Computed properties of Sn3Si11 (I-4m2)

The starting structure is that of Si (Fd-3m), with 3/14 of the Si replaced by Sn in one ordered arrangement.

The geometry is from r2SCAN (500 eV cutoff) under symmetry constraints. Single-point runs followed with the hybrid HSE06.

Computing times, on virtual CPUs of a shared AMD EPYC server
Method | k-points | One run
r2SCAN | 8×8×8 | 2.8 min on 1 CPU
HSE06 | 8×8×8 | 92 s on 16 CPUs
One run is the wall time to compute the 14-atom cell from scratch, at fixed geometry with those k-points, plus any analysis of its bands, orbitals and charges, which differs between methods.

For the thermal conductivity, force constants were fitted to randomly displaced supercells, with k-meshes of their own, for the phonons' Boltzmann equation with three-phonon, four-phonon and isotope scattering. The crystal is perfect, ordered and at its 0 K volume, and conduction and scattering by electrons are left out. With r2SCAN or PBEsol, half of about 90 measured crystals came within a fifth and nine in ten within a factor of 2, not counting the softest and most anharmonic, for which no value is given. Where a gap was too narrow for Born charges, long-range dipole forces are left out, which in tests changed a value by up to about 10%. A random alloy can conduct several times less than an ordered one, and tens of times less if its masses differ widely. A learned potential lacks long-range dipole forces, and is typically 10 to 25% from DFT.

Tetragonal, I-4m2 (No. 119), with a = 4.007 Å, c = 40.014 Å
Si 4e (0, 0, 0.2102), 4f (1/2, 0, 0.1780), 4f (0, 1/2, 0.0985), 4f (1/2, 0, 0.0330), 4e (0, 0, 0.0660), 2b (0, 0, 1/2)
Sn 2c (0, 1/2, 1/4), 4e (0, 0, 0.3618)

At 0 K, r2SCAN finds no imaginary vibration at the zone centre. In r2SCAN it is unstable against its elements.

Property | Method and value
Band gap (eV) | r2SCAN gives 0.14, HSE06 gives 0.47
Formation energy (eV/atom) | r2SCAN gives 0.114
Volume per atom (Å³) | r2SCAN gives 22.94
Mean lattice thermal conductivity at 300 K (W/(m K)) | r2SCAN gives 36.0

The r2SCAN gap is so narrow that the bands may be crossed or inverted.